Relaxed structures: LaTaN2O

The amount of C in LaTaN2O was varied, by putting it in place of one N atom (6-fold site) in cells of 40 and 10 atoms. In each cell the atoms and the lattice relaxed.

C substituting for N (6-fold site) in LaTaN2O (Fmmm), 6.25% C, spin-polarized, relaxed in r2SCAN (VASP):
{"group": "I222", "cell": {"a": 8.021, "b": 8.318, "c": 15.853}, "sites": [["C", "2a", 0, 0, 0], ["La", "8k", 0.248, 0.0061, 0.6246], ["La", "8k", 0.2497, 0.0013, 0.1272], ["N", "2b", 0, 0.5, 0.5], ["N", "2c", 0, 0, 0.5], ["N", "2d", 0, 0.5, 0], ["N", "4i", 0, 0, 0.2473], ["N", "4j", 0, 0.5, 0.2544], ["N", "8k", 0.249, 0.2511, 0.2197], ["N", "8k", 0.2494, 0.2458, 0.0298], ["O", "8k", 0.06, 0.2462, 0.3752], ["O", "8k", 0.0633, 0.2599, 0.874], ["Ta", "4g", 0, 0.2542, 0], ["Ta", "4h", 0, 0.2521, 0.5], ["Ta", "8k", 0.0006, 0.2511, 0.2494]]}

C substituting for N (6-fold site) in LaTaN2O (Fmmm), 6.25% C, spin-polarized, relaxed in PBEsol (VASP):
{"group": "I222", "cell": {"a": 7.973, "b": 8.276, "c": 15.735}, "sites": [["C", "2a", 0, 0, 0], ["La", "8k", 0.2486, 0.0048, 0.6251], ["La", "8k", 0.2498, 0.0018, 0.1265], ["N", "2b", 0, 0.5, 0.5], ["N", "2c", 0, 0, 0.5], ["N", "2d", 0, 0.5, 0], ["N", "4i", 0, 0, 0.248], ["N", "4j", 0, 0.5, 0.2528], ["N", "8k", 0.2494, 0.2507, 0.2181], ["N", "8k", 0.25, 0.2488, 0.0319], ["O", "8k", 0.0639, 0.2474, 0.375], ["O", "8k", 0.0666, 0.2572, 0.8744], ["Ta", "4g", 0, 0.2521, 0], ["Ta", "4h", 0, 0.2509, 0.5], ["Ta", "8k", 0.0002, 0.2508, 0.7505]]}
